Relaxed structures: Sc2GaAl5N8

One point defect at a time was put into Sc2GaAl5N8: N vacancy (next to 3 Al and 1 Sc); Al vacancy (site 3 of 4); Ga interstitial. The perfect cell has 32 atoms. Its lattice was held, and the atoms relaxed.

Sc2GaAl5N8 (Cm), relaxed in r2SCAN:
{"group": "Cm", "cell": {"a": 11.205, "b": 6.422, "c": 5.098, "beta": 90.23}, "sites": [["Al", "2a", 0.1677, 0, 0.9971], ["Al", "2a", 0.3301, 0, 0.5018], ["Al", "2a", 0.3307, 0.5, 0.502], ["Al", "4b", 0.0862, 0.2484, 0.4997], ["Ga", "2a", 0.1657, 0.5, 0.9996], ["N", "2a", 0.1659, 0.5, 0.3863], ["N", "2a", 0.1665, 0, 0.3738], ["N", "2a", 0.322, 0, 0.8691], ["N", "2a", 0.3245, 0.5, 0.8683], ["N", "4b", 0.0929, 0.2437, 0.8706], ["N", "4b", 0.4174, 0.2499, 0.4101], ["Sc", "4b", 0.417, 0.2496, 0.9907]]}

Sc2GaAl5N8 (Cm), relaxed in PBEsol:
{"group": "Cm", "cell": {"a": 11.211, "b": 6.424, "c": 5.085, "beta": 90.22}, "sites": [["Al", "2a", 0.1676, 0, 0.9971], ["Al", "2a", 0.3303, 0, 0.5007], ["Al", "2a", 0.3308, 0.5, 0.5009], ["Al", "4b", 0.0861, 0.2484, 0.4991], ["Ga", "2a", 0.1655, 0.5, 0.9998], ["N", "2a", 0.166, 0.5, 0.3867], ["N", "2a", 0.1666, 0, 0.3748], ["N", "2a", 0.3226, 0, 0.8704], ["N", "2a", 0.3248, 0.5, 0.8697], ["N", "4b", 0.0923, 0.244, 0.8718], ["N", "4b", 0.4175, 0.2499, 0.4086], ["Sc", "4b", 0.4169, 0.2497, 0.9905]]}

A neutral N vacancy (next to 3 Al and 1 Sc) in Sc2GaAl5N8 (Cm), 32-atom cell, spin-polarized, relaxed in r2SCAN:
31
Lattice="0 -6.4216 0 -5.6023 3.2108 0.0111 0.0207 0 -10.1965" pbc="T T T"
Al -1.862 0.006 -10.182
Sc -4.652 -1.604 -10.134
Sc -4.66 1.602 -10.144
N -1.025 -4.855 -9.533
N -3.624 -3.219 -9.498
N -1.031 -1.565 -9.524
N -3.592 0.006 -9.506
Al -0.955 -4.822 -7.641
Al -3.683 -3.193 -7.636
Al -0.993 -1.587 -7.643
Al -3.671 -0.011 -7.635
N -4.674 -1.6 -7.18
N -1.841 -3.209 -7.05
N -1.847 0.009 -6.986
Sc -4.644 1.598 -5.186
Ga -1.842 -3.209 -5.073
Sc -4.66 -1.606 -5.051
Al -1.863 -0.002 -5.063
N -1.024 -4.857 -4.433
N -3.636 -3.234 -4.423
N -0.997 -1.566 -4.442
N -3.604 0.013 -4.423
Al -3.706 -3.222 -2.561
Al -0.945 -1.596 -2.555
Al -3.698 0.006 -2.559
Al -0.955 -4.828 -2.545
N -4.67 -1.608 -2.073
N -4.67 1.603 -2.051
N -1.855 -3.21 -1.965
N -1.859 -0.002 -1.901
Ga -1.863 -3.217 0.002

A neutral N vacancy (next to 3 Al and 1 Sc) in Sc2GaAl5N8 (Cm), 32-atom cell, spin-polarized, relaxed in PBEsol:
31
Lattice="0 -6.4237 0 -5.6057 3.2118 0.0108 0.0201 0 -10.1701" pbc="T T T"
Al -1.862 0.006 -10.155
Sc -4.654 -1.605 -10.103
Sc -4.663 1.603 -10.12
N -1.02 -4.854 -9.515
N -3.63 -3.222 -9.48
N -1.024 -1.567 -9.504
N -3.602 0.008 -9.488
Al -0.956 -4.823 -7.619
Al -3.694 -3.204 -7.609
Al -0.985 -1.587 -7.618
Al -3.68 -0.003 -7.609
N -4.678 -1.6 -7.157
N -1.844 -3.21 -7.035
N -1.849 0.011 -6.973
Sc -4.648 1.598 -5.163
Ga -1.842 -3.211 -5.063
Al -1.863 -0.001 -5.052
Sc -4.664 -1.607 -5.04
N -1.018 -4.856 -4.426
N -3.641 -3.235 -4.42
N -0.992 -1.569 -4.438
N -3.613 0.012 -4.419
Al -0.955 -4.829 -2.534
Al -3.709 -3.221 -2.549
Al -0.946 -1.597 -2.546
Al -3.702 0.004 -2.547
N -4.673 -1.609 -2.058
N -1.857 -3.211 -1.963
N -4.674 1.603 -2.044
N -1.862 -0.003 -1.902
Ga -1.862 -3.217 0.002

A neutral Al vacancy (site 3 of 4) in Sc2GaAl5N8 (Cm), 32-atom cell, spin-polarized, relaxed in r2SCAN:
31
Lattice="0 -6.4216 0 -5.6023 3.2108 0.0111 0.0207 0 -10.1965" pbc="T T T"
Sc -4.684 -1.633 -10.095
Sc -4.684 1.633 -10.095
N -3.579 0 -9.758
N -1.06 -4.851 -9.541
N -3.598 -3.211 -9.533
N -1.06 -1.571 -9.541
Al -1.009 -4.815 -7.668
Al -3.663 -3.211 -7.685
Al -1.009 -1.607 -7.668
N -4.802 -1.813 -7.177
N -4.802 1.813 -7.177
N -1.861 -3.211 -7.052
N -1.622 0 -6.897
Ga -1.844 -3.211 -5.064
Sc -4.646 -1.6 -5.085
Sc -4.646 1.6 -5.085
Al -1.835 0 -5.015
N -1.002 -4.839 -4.409
N -3.634 -3.211 -4.403
N -1.002 -1.583 -4.409
N -3.585 0 -4.413
Al -0.935 -4.813 -2.538
Al -3.7 -3.211 -2.539
Al -0.935 -1.609 -2.538
Al -3.69 0 -2.532
N -1.847 -3.211 -1.972
N -4.663 -1.605 -2.037
N -4.663 1.605 -2.037
N -1.836 0 -1.92
Ga -1.865 -3.211 -0.029
Al -1.835 0 -0.016

A neutral Al vacancy (site 3 of 4) in Sc2GaAl5N8 (Cm), 32-atom cell, spin-polarized, relaxed in PBEsol (doubtful):
31
Lattice="0 -6.4237 0 -5.6057 3.2118 0.0108 0.0201 0 -10.1701" pbc="T T T"
Al -1.854 0 -10.165
Sc -4.672 -1.613 -10.06
Sc -4.672 1.613 -10.06
N -3.607 0 -9.638
N -1.054 -4.849 -9.533
N -3.594 -3.212 -9.532
N -1.054 -1.574 -9.533
Al -1.009 -4.818 -7.662
Al -3.645 -3.212 -7.685
Al -1.009 -1.606 -7.662
N -4.807 -1.84 -7.168
N -4.807 1.84 -7.168
N -1.851 -3.212 -7.035
N -1.599 0 -6.88
Sc -4.654 -1.603 -5.075
Sc -4.654 1.603 -5.075
Ga -1.845 -3.212 -5.048
Al -1.835 0 -5
N -0.999 -4.838 -4.401
N -3.643 -3.212 -4.401
N -0.999 -1.585 -4.401
N -3.6 0 -4.419
Al -0.937 -4.818 -2.52
Al -3.71 -3.212 -2.523
Al -0.937 -1.605 -2.52
Al -3.701 0 -2.516
N -1.852 -3.212 -1.978
N -4.668 -1.605 -2.031
N -4.668 1.605 -2.031
N -1.851 0 -1.915
Ga -1.855 -3.212 -0.041

A neutral Ga interstitial in Sc2GaAl5N8 (Cm), 32-atom cell, relaxed in r2SCAN:
33
Lattice="0 -6.4216 0 -5.6023 3.2108 0.0111 0.0207 0 -10.1965" pbc="T T T"
Al -1.869 -0.046 -10.181
Sc -4.685 -1.638 -10.064
Sc -4.67 1.537 -10.072
N -3.572 -3.254 -9.643
N -1.075 -1.619 -9.601
N -1.068 -4.923 -9.529
N -3.573 -0.058 -9.536
Al -3.531 -3.265 -7.828
Al -1.034 -1.748 -7.782
Al -1.003 -4.829 -7.698
Al -3.719 -0.058 -7.675
N -4.7 1.558 -7.513
N -4.683 -1.687 -7.33
N -1.837 -3.271 -7.042
N -1.867 -0.071 -7.005
Ga -5.353 2.992 -6.358
Ga -1.819 -3.241 -4.987
Al -1.79 -0.038 -4.954
Sc -4.57 -1.636 -4.879
Sc -4.589 1.621 -4.487
N -0.992 -4.854 -4.356
N -1.046 -1.639 -4.3
N -3.495 -0.034 -4.304
N -3.494 -3.161 -4.141
Al -0.926 -4.858 -2.492
Al -0.972 -1.645 -2.444
Al -3.637 -0.067 -2.44
Al -3.635 -3.202 -2.34
N -4.649 1.57 -2.072
N -4.66 -1.621 -1.978
N -1.786 -3.266 -1.9
N -1.819 -0.029 -1.854
Ga -1.808 -3.287 -0.022

A neutral Ga interstitial in Sc2GaAl5N8 (Cm), 32-atom cell, relaxed in PBEsol:
33
Lattice="0 -6.4237 0 -5.6057 3.2118 0.0108 0.0201 0 -10.1701" pbc="T T T"
Al -1.863 -0.043 -10.148
Sc -4.689 -1.633 -10.044
Sc -4.662 1.538 -10.027
N -3.568 -3.239 -9.666
N -1.067 -1.629 -9.601
N -1.056 -4.924 -9.492
N -3.573 -0.066 -9.501
Al -3.544 -3.257 -7.842
Al -1.036 -1.756 -7.782
Al -0.992 -4.839 -7.657
Al -3.708 -0.055 -7.629
N -4.688 1.58 -7.552
N -4.669 -1.703 -7.272
N -1.85 -3.273 -7.028
N -1.84 -0.08 -6.968
Ga -5.371 2.925 -6.308
Ga -1.816 -3.233 -4.989
Sc -4.578 -1.623 -4.893
Al -1.822 -0.036 -4.925
N -0.986 -4.858 -4.376
Sc -4.603 1.625 -4.39
N -1.057 -1.63 -4.287
N -3.522 -0.032 -4.278
N -3.501 -3.146 -4.16
Al -0.925 -4.863 -2.502
Al -0.983 -1.639 -2.422
Al -3.649 -0.07 -2.409
Al -3.638 -3.19 -2.333
N -4.658 1.579 -2.07
N -4.674 -1.62 -1.971
N -1.787 -3.274 -1.915
N -1.826 -0.02 -1.851
Ga -1.792 -3.3 -0.035
